Crystal record: W2Mo4RuAg (Pmmm)

This crystal was modelled from W2Mo4RuIr (Pmmm; itself made from Mo6RuIr by substitution) by replacing Ir by Ag.

We optimised the atoms and lattice with plane-wave r2SCAN in our DFT code, keeping the symmetry. We then ran the hybrid HSE06 (our DFT code) on the result. For comparison we relaxed it with PBEsol (our DFT code) and the machine-learned potential PET-OMAD-S.

Computing times, on virtual CPUs of a shared AMD EPYC server
Method | k-points | One run
r2SCAN (our DFT code) | 7×7×7 | 59 s on 1 CPU
r2SCAN (GPAW) | 7×7×7 | not given
PBEsol (our DFT code) | 7×7×7 | 44 s on 1 CPU
LAK (VASP) | 7×7×7 | not given
HSE06 (our DFT code) | 6×6×6 | 65 s on 4 CPUs
PET-OMAD-S | n/a | under 1 s on 1 CPU
One run is the wall time to compute the 8-atom cell from scratch, at fixed geometry with those k-points, plus any analysis of its bands, orbitals and charges, which differs between methods.

HSE06 tends to make a metal's bands too wide and its moments too large, so a GGA is often nearer to measurement. The density of states is a broadened average over interpolated bands, and can be 20% or more from the value at the Fermi level itself.

data_W2Mo4RuAg
_symmetry_space_group_name_H-M 'Pmmm'
_symmetry_Int_Tables_number 47
_cell_length_a 4.961
_cell_length_b 4.994
_cell_length_c 5.039
_cell_angle_alpha 90
_cell_angle_beta 90
_cell_angle_gamma 90
loop_
_atom_site_label
_atom_site_fract_x
_atom_site_fract_y
_atom_site_fract_z
Mo1 0.2433 0.5 0
Mo2 0 0.241 0.5
Ru1 0 0 0
W1 0.5 0 0.2449
Ag1 0.5 0.5 0.5

Property | r2SCAN | HSE06 | PBEsol | PET-OMAD-S
Formation energy (eV/atom) | 0.292 | n/a | 0.247 | 0.248
Volume per atom (Å³) | 15.60 | n/a | 15.34 | 15.32
Bulk modulus (GPa) | n/a | n/a | n/a | 260
Density of states at E_F (states/eV per atom) | 1.03 | 0.78 | 1.08 | n/a
Highest phonon at Γ (cm⁻¹) | n/a | n/a | 264 | 244

It has no band gap in r2SCAN. It has none in HSE06 either.

At 0 K, PBEsol finds an imaginary vibration in a supercell of 144 atoms, which may only come from too few k-points. In r2SCAN it is unstable against its elements.